Relaxed structures: MgHf4N5

One point defect at a time was put into MgHf4N5: Hf vacancy; N interstitial; H interstitial. The perfect cell has 30 atoms. Its lattice was held, and the atoms relaxed.

MgHf4N5 (I4/m), relaxed in PBEsol:
{"group": "I4/m", "cell": {"a": 7.079, "c": 4.464}, "sites": [["Hf", "8h", 0.1039, 0.2987, 0.5], ["Mg", "2a", 0, 0, 0], ["N", "2b", 0, 0, 0.5], ["N", "8h", 0.0964, 0.298, 0]]}

A neutral Hf vacancy in MgHf4N5 (I4/m), 30-atom cell, relaxed in r2SCAN:
29
Lattice="0 7.1123 0 7.1123 0 0 -3.5562 -3.5562 -6.7249" pbc="T T T"
Hf 2.818 1.437 -4.55
Hf 4.325 -1.473 -4.521
N 2.13 -0.696 -4.482
Mg -0.026 -0.05 -4.52
N -2.127 0.685 -4.494
Hf -1.404 2.858 -4.539
N 3.571 3.563 -4.49
Hf 1.395 4.311 -4.537
N -0.716 -2.172 -4.373
N 0.704 2.15 -4.449
N 2.841 1.384 -2.352
N 4.26 5.706 -2.276
Hf 2.152 -0.698 -2.186
N 0.015 0.007 -2.235
Hf 4.951 0.755 -2.188
Hf 0.769 2.083 -2.204
N 5.686 2.86 -2.243
Mg 3.53 3.506 -2.205
N 1.429 4.241 -2.231
Hf -0.738 4.993 -2.175
Mg 0.091 0.044 0
N 5.064 0.701 0
N 0.591 2.202 0
Hf 5.542 2.81 0
N 3.594 3.704 0
Hf 1.505 4.175 0
N 6.418 4.977 0
Hf 4.273 5.793 0
N 2.107 6.278 0

A neutral Hf vacancy in MgHf4N5 (I4/m), 30-atom cell, relaxed in PBEsol:
29
Lattice="0 7.0791 0 7.0791 0 0 -3.5396 -3.5396 -6.6961" pbc="T T T"
Hf 4.301 -1.462 -4.502
N 2.122 -0.693 -4.464
Mg -0.025 -0.05 -4.503
N -2.118 0.684 -4.471
Hf 2.81 1.43 -4.524
Hf -1.401 2.844 -4.515
N 3.552 3.544 -4.467
Hf 1.391 4.286 -4.509
N -0.712 -2.162 -4.363
N 0.701 2.139 -4.436
N 2.828 1.378 -2.334
N 4.24 5.678 -2.26
Hf 2.139 -0.696 -2.181
N 0.013 0.005 -2.229
Hf 4.931 0.747 -2.187
Hf 0.761 2.078 -2.195
N 5.661 2.846 -2.232
Mg 3.514 3.49 -2.193
N 1.421 4.224 -2.226
Hf -0.73 4.97 -2.172
Mg 0.089 0.043 0
N 5.035 0.7 0
N 0.595 2.187 0
Hf 5.523 2.802 0
N 3.575 3.681 0
Hf 1.488 4.162 0
N 6.386 4.953 0
Hf 4.251 5.759 0
N 2.104 6.259 0

A neutral N interstitial in MgHf4N5 (I4/m), 30-atom cell, relaxed in r2SCAN:
31
Lattice="0 7.1123 0 7.1123 0 0 -3.5562 -3.5562 -6.7249" pbc="T T T"
N 1.418 -2.933 -6.721
Hf 2.059 -0.823 -6.72
Hf -2.115 0.639 -6.711
N -1.484 2.781 -6.723
Hf -0.774 -2.247 -6.582
N -0.006 -0.027 -6.61
Hf 2.787 1.399 -4.659
Hf 4.255 -1.487 -4.502
N 2.098 -0.799 -4.516
Mg -0.015 -0.063 -4.452
N -2.161 0.61 -4.478
N 0.659 2.038 -4.476
Hf -1.457 2.722 -4.493
N 3.529 3.475 -4.499
Hf 1.404 4.194 -4.5
N -0.717 -2.193 -4.428
N 2.705 0.93 -2.649
N 5.757 2.781 -2.253
Mg 3.62 3.688 -2.307
N 1.352 4.135 -2.255
N 4.231 5.613 -2.261
Hf 2.046 -0.943 -2.215
N -0.08 -0.093 -2.24
Hf 4.88 0.708 -2.229
Hf 0.82 2.025 -2.224
Hf -0.777 4.909 -2.244
N 3.054 1.967 -1.785
N 6.398 4.898 -0.067
N 0.654 2.031 -0.002
Hf 4.247 5.616 -0.005
Mg 7.08 7.053 -0.035

A neutral N interstitial in MgHf4N5 (I4/m), 30-atom cell, relaxed in PBEsol:
31
Lattice="0 7.0791 0 7.0791 0 0 -3.5396 -3.5396 -6.6961" pbc="T T T"
N 1.407 -2.922 -6.69
Hf 2.053 -0.816 -6.692
Hf -2.111 0.631 -6.685
N -1.474 2.76 -6.693
Hf -0.771 -2.241 -6.559
N -0.009 -0.032 -6.586
Hf 2.777 1.385 -4.636
Hf 4.233 -1.48 -4.483
N 2.087 -0.791 -4.492
N -2.151 0.607 -4.46
N 0.657 2.029 -4.462
Hf -1.451 2.711 -4.47
N 3.513 3.458 -4.483
Hf 1.397 4.173 -4.475
N -0.715 -2.185 -4.413
Mg -0.017 -0.065 -4.435
N 2.697 0.936 -2.624
Mg 3.608 3.682 -2.304
Hf 2.033 -0.936 -2.207
N -0.08 -0.092 -2.231
Hf 4.863 0.699 -2.22
Hf 0.808 2.015 -2.215
N 5.73 2.766 -2.244
N 1.348 4.114 -2.244
Hf -0.769 4.884 -2.237
N 4.214 5.598 -2.249
N 3.044 1.971 -1.777
N 6.365 4.875 -0.067
N 0.651 2.021 -0.001
Hf 4.226 5.585 -0.006
Mg 7.045 7.017 -0.031

A neutral H interstitial in MgHf4N5 (I4/m), 30-atom cell, relaxed in r2SCAN:
{"group": "I-4", "cell": {"a": 7.112, "c": 13.45}, "sites": [["H", "2c", 0, 0.5, 0.25], ["Hf", "8g", 0.1025, 0.6974, 0.1686], ["Hf", "8g", 0.104, 0.7026, 0.8329], ["Hf", "8g", 0.1051, 0.703, 0.5003], ["Mg", "2a", 0, 0, 0], ["Mg", "4e", 0, 0, 0.334], ["N", "2b", 0, 0, 0.5], ["N", "4e", 0, 0, 0.1662], ["N", "8g", 0.0961, 0.7014, 0.0006], ["N", "8g", 0.0986, 0.7, 0.6664], ["N", "8g", 0.1018, 0.7172, 0.3387]]}

A neutral H interstitial in MgHf4N5 (I4/m), 30-atom cell, relaxed in PBEsol:
{"group": "I-4", "cell": {"a": 7.079, "c": 13.392}, "sites": [["H", "2a", 0, 0, 0], ["Hf", "8g", 0.1024, 0.1982, 0.9181], ["Hf", "8g", 0.1037, 0.2021, 0.583], ["Hf", "8g", 0.1046, 0.2028, 0.2503], ["Mg", "2d", 0, 0.5, 0.75], ["Mg", "4f", 0, 0.5, 0.0839], ["N", "2c", 0, 0.5, 0.25], ["N", "4f", 0, 0.5, 0.5838], ["N", "8g", 0.0963, 0.2013, 0.7506], ["N", "8g", 0.0986, 0.2002, 0.4164], ["N", "8g", 0.1015, 0.2157, 0.0882]]}
